Crystal record: TaMnP (P4/nmm)

TaMnP was derived from VMnP (P4/nmm; itself made from NaMnAs by substitution) by replacing V by Ta.

Method
Structure relaxed by PBE in the program GPAW. Relaxed separately: the machine-learned potential PET-OMat-S.

Computing times, on virtual CPUs of a shared server
Method | k-points | One run
PBE (GPAW) | 11×11×6 | 1.7 min on 8 CPUs
revTPSS (VASP) | 11×11×6 | not given
PET-OMat-S | n/a | under 1 s on 1 CPU
One run is the wall time to compute the 6-atom cell from scratch, at fixed geometry with those k-points, plus any analysis of its bands, orbitals and charges, which differs between methods.

The density of states is a broadened average over interpolated bands, and can be 20% or more from the value at the Fermi level itself. The formation energy's elemental references include antiferromagnetic fcc Mn and orthorhombic P. The spins were started parallel, and another order may lie lower.

Properties
Property | PBE | PET-OMat-S
Formation energy (eV/atom) | −0.718 | −0.729
Spin moment per atom (μB) | 0.52 | n/a
Volume per atom (Å³) | 13.39 | 13.29
Bulk modulus (GPa) | n/a | 216
Density of states at E_F (states/eV per atom) | 0.52 | n/a

It has no band gap in PBE, and the states at the Fermi level are mainly Mn d and Ta d.

Stability
At 0 K, PET-OMat-S finds no imaginary vibration in a supercell of 48 atoms.

Structure
The crystal is tetragonal (P4/nmm). Its primitive cell in extended XYZ format, in Å:
6
Lattice="0 -2.5113 2.5113 0 2.5113 2.5113 -6.3683 0 0" pbc="T T T"
P -1.537 -1.256 1.256
P -4.831 1.256 1.256
Ta -4.125 -1.256 1.256
Ta -2.243 1.256 1.256
Mn 0 0 2.511
Mn 0 0 0